Tetragonal VRu5Co4 from first principles

This crystal was derived from VFe5Co4 (P4/mmm; itself made from CoFe by substitution) by replacing Fe by Ru.

The geometry is from PBEsol (VASP, 500 eV cutoff) under symmetry constraints. Single-point runs followed with r2SCAN (VASP). Values from the machine-learned potential PET-OMat-S follow a separate relaxation.

Computing times, on virtual CPUs of a shared server
Method | k-points | One run
PBEsol (VASP) | 11×11×2 | 2.7 min on 12 CPUs
r2SCAN (VASP) | 11×11×2 | 11 min on 16 CPUs
PET-OMat-S | n/a | under 1 s on 1 CPU
One run is the wall time to compute the 10-atom cell from scratch, at fixed geometry with those k-points, plus any analysis of its bands, orbitals and charges, which differs between methods.

A machine-learned potential finds that this structure, once disturbed, distorts and gains at least 154 meV per atom. The density of states is a broadened average over interpolated bands, and can be 20% or more from the value at the Fermi level itself. The spins were started parallel, and another order may lie lower.

data_VRu5Co4
_symmetry_space_group_name_H-M 'P4/mmm'
_symmetry_Int_Tables_number 123
_cell_length_a 2.99
_cell_length_b 2.99
_cell_length_c 13.695
_cell_angle_alpha 90
_cell_angle_beta 90
_cell_angle_gamma 90
loop_
_atom_site_label
_atom_site_fract_x
_atom_site_fract_y
_atom_site_fract_z
V1 0.5 0.5 0.5
Ru1 0 0 0.1974
Ru2 0 0 0
Ru3 0 0 0.3961
Co1 0.5 0.5 0.0985
Co2 0.5 0.5 0.2879

Property | Method and value
Formation energy (eV/atom) | PBEsol gives 0.203, PET-OMat-S gives 0.193
Spin moment per atom (μB) | PBEsol gives 0.67, r2SCAN gives 1.20
Volume per atom (Å³) | PBEsol gives 12.25, PET-OMat-S gives 12.78
Density of states at E_F (states/eV per atom) | PBEsol gives 1.38, r2SCAN gives 1.10

It has no band gap in PBEsol, and the states at the Fermi level are mainly Co d and Ru d.

At 0 K, PET-OMat-S finds it unstable against strain. In PBEsol it is unstable against its elements.